Orthorhombic Sr3Ca3Au2ZnHg from first principles

Sr3Ca3Au2ZnHg was modelled from Sr3Ca3Au2Hg2 (Amm2; itself made from Ca3Hg2 by substitution) by replacing 50% of the Hg by Zn in an ordered pattern.

VASP relaxed the cell in PBEsol, with PBE PAW potentials (Ca_sv, Zn, Sr_sv, Au, Hg), a 450 eV cutoff, Gaussian smearing of 0.1 eV. A copy was also relaxed with the machine-learned potential PET-OMAD-S.

Computing times, on virtual CPUs of a shared server
Method | k-points | One run
PBEsol (VASP) | 7×4×4 | 2.9 min on 2 CPUs
PET-OMAD-S | n/a | under 1 s on 1 CPU
One run is the wall time to compute the 10-atom cell from scratch, at fixed geometry with those k-points, plus any analysis of its bands, orbitals and charges, which differs between methods.

The density of states is a broadened average over interpolated bands, and can be 20% or more from the value at the Fermi level itself.

The crystal is orthorhombic (Amm2). Its primitive cell in POSCAR format:
Sr3Ca3Au2ZnHg
1.0
-4.3454 0 0
0 -5.8763 5.8687
0 5.8763 5.8687
Ca Sr Au Zn Hg
3 3 2 1 1
Direct
0 0.4953 0.0002
0 0.0002 0.4953
0.5 0.1563 0.1563
0.5 0.671 0.3292
0.5 0.8425 0.8425
0.5 0.3292 0.671
0 0.8796 0.1336
0 0.1336 0.8796
0 0.629 0.629
0 0.3633 0.3633

At 0 K, PET-OMAD-S finds no imaginary vibration in a supercell of 20 atoms.

Property | Method and value
Formation energy (eV/atom) | PBEsol gives −0.479, PET-OMAD-S gives −0.469
Volume per atom (Å³) | PBEsol gives 29.97, PET-OMAD-S gives 29.91
Bulk modulus (GPa) | PET-OMAD-S gives 32
Density of states within 0.4 eV of E_F (states/eV per atom) | PBEsol gives 0.69

It has no band gap in PBEsol.